Relaxed structures: LaLuO3

Films of LaLuO3 with (001) faces were cut to different thicknesses. Each has the bulk's composition, and bare surfaces. Indices refer to the conventional cell of the ordered crystal (Pnma). The in-plane lattice was held at the bulk's, and all atoms relaxed.

The (001) surface of LaLuO3 (Pnma), 5.8 Å film, relaxed in PBE (VASP):
20
Lattice="6.0081 0 0 0 8.3992 0 0 0 18.1932" pbc="T T F"
O 2.03 0.26 6.835
O 2.03 3.94 6.835
O 0.26 6.299 7.11
La 3.017 2.1 7.638
La 2.651 6.299 7.553
Lu 0.098 4.274 7.735
Lu 0.098 8.325 7.735
O 5.565 2.1 8.059
O 4.141 4.715 8.696
O 4.141 7.883 8.696
O 1.137 4.715 9.497
O 1.137 7.883 9.497
O 2.561 2.1 10.134
Lu 3.102 4.274 10.458
Lu 3.102 8.325 10.458
La 0.013 2.1 10.555
La 5.655 6.299 10.64
O 3.264 6.299 11.083
O 5.034 0.26 11.359
O 5.034 3.94 11.359

The (001) surface of LaLuO3 (Pnma), 8.7 Å film, relaxed in PBE (VASP):
30
Lattice="6.0081 0 0 0 8.3992 0 0 0 21.105" pbc="T T F"
O 2.16 0.163 6.821
O 2.16 4.037 6.821
O 0.292 6.299 7.188
La 3.168 2.1 7.537
La 2.777 6.299 7.523
O 5.573 2.1 7.655
Lu 0.182 4.222 7.662
Lu 0.182 8.377 7.662
O 4.275 4.783 8.807
O 4.275 7.815 8.807
O 1.123 4.617 9.495
O 1.123 7.982 9.495
O 2.712 2.1 9.848
La 5.627 6.299 10.271
Lu 3.004 0 10.553
Lu 3.004 4.2 10.553
La 0.381 2.1 10.834
O 3.296 6.299 11.257
O 4.885 0.417 11.611
O 4.885 3.782 11.611
O 1.733 0.584 12.298
O 1.733 3.616 12.298
Lu 5.826 0.022 13.443
Lu 5.826 4.178 13.443
O 0.435 6.299 13.45
La 3.231 2.1 13.582
La 2.841 6.299 13.568
O 5.716 2.1 13.917
O 3.849 4.363 14.284
O 3.849 8.236 14.284

The (001) surface of LaLuO3 (Pnma), 11.6 Å film, relaxed in PBE (VASP):
40
Lattice="6.0081 0 0 0 8.3992 0 0 0 24.0169" pbc="T T F"
O 2.124 0.164 6.847
O 2.124 4.036 6.847
O 0.329 6.299 7.226
La 2.795 6.299 7.457
La 3.149 2.1 7.556
Lu 0.152 4.233 7.719
Lu 0.152 8.366 7.719
O 5.582 2.1 7.792
O 4.219 4.765 8.796
O 4.219 7.834 8.796
O 1.011 4.531 9.589
O 1.011 8.067 9.589
O 2.672 2.1 9.82
La 5.623 6.299 10.417
Lu 2.971 4.211 10.532
Lu 2.971 8.388 10.532
La 0.285 2.1 10.706
O 3.226 6.299 11.243
O 4.729 0.611 11.732
O 4.729 3.589 11.732
O 1.725 0.611 12.285
O 1.725 3.589 12.285
O 0.222 6.299 12.774
La 3.289 2.1 13.311
Lu 5.975 4.211 13.484
Lu 5.975 8.388 13.484
La 2.619 6.299 13.6
O 5.676 2.1 14.197
O 4.015 4.531 14.427
O 4.015 8.067 14.427
O 1.215 4.765 15.221
O 1.215 7.834 15.221
O 2.578 2.1 16.225
Lu 3.156 4.233 16.298
Lu 3.156 8.366 16.298
La 0.145 2.1 16.46
La 5.799 6.299 16.56
O 3.333 6.299 16.791
O 5.128 0.164 17.17
O 5.128 4.036 17.17
